HfMo3SSe5Te2 (Pm)

This crystal was modelled from Mo4SSe5Te2 (Pm; itself made from Mo2Se3Te by substitution) by replacing 25% of the Mo by Hf in an ordered pattern.

The geometry is from r2SCAN+rVV10 (our DFT code, 500 eV cutoff) under symmetry constraints. Values from rVV10 (our DFT code) follow a separate relaxation.

Computing times, on virtual CPUs of a shared AMD EPYC server
Method | k-points | One run
r2SCAN+rVV10 (our DFT code) | 6×10×3 | 3.4 min on 2 CPUs
r2SCAN+rVV10 (VASP) | 6×10×3 | not given
rVV10 (our DFT code) | 6×10×3 | 3.4 min on 1 CPU
HSE06 (our DFT code) | 3×5×2 | 2 min on 2 CPUs
HISS (our DFT code) | 3×5×2 | 2.4 min on 2 CPUs
One run is the wall time to compute the 12-atom cell from scratch, at fixed geometry with those k-points, plus any analysis of its bands, orbitals and charges, which differs between methods.

The formation energy's elemental references include the S8 molecule. The density of states is a broadened average over interpolated bands, and can be 20% or more from the value at the Fermi level itself.

Formation energy (eV/atom): r2SCAN+rVV10 gives −0.753, rVV10 gives −0.598
Volume per atom (Å³): r2SCAN+rVV10 gives 22.32, rVV10 gives 23.07
Density of states within 0.4 eV of E_F (states/eV per atom): r2SCAN+rVV10 gives 0.30, rVV10 gives 0.38

It has no band gap in r2SCAN+rVV10, and the states at the Fermi level are mainly Mo d and Se p.

Its r2SCAN+rVV10 energy of mixing from Mo4SSe5Te2 and Hf4SSe5Te2 in the Pm structure is +51 meV/atom.

The crystal is monoclinic, Pm (No. 6), with a = 5.968 Å, b = 3.427 Å, c = 13.097 Å, β = 90.3°. Its sites are S 1b (0.497, 1/2, 0.6268); Se 1b (0.174, 1/2, 0.1232), 1b (0.178, 1/2, 0.3874), 1a (0.995, 0, 0.6146), 1a (0.656, 0, 0.1318), 1a (0.657, 0, 0.3793); Hf 1a (0.018, 0, 0.2556); Mo 1b (0.170, 1/2, 0.7350), 1b (0.495, 1/2, 0.2557), 1a (0.660, 0, 0.7355); Te 1a (0.999, 0, 0.8755), 1b (0.500, 1/2, 0.8796).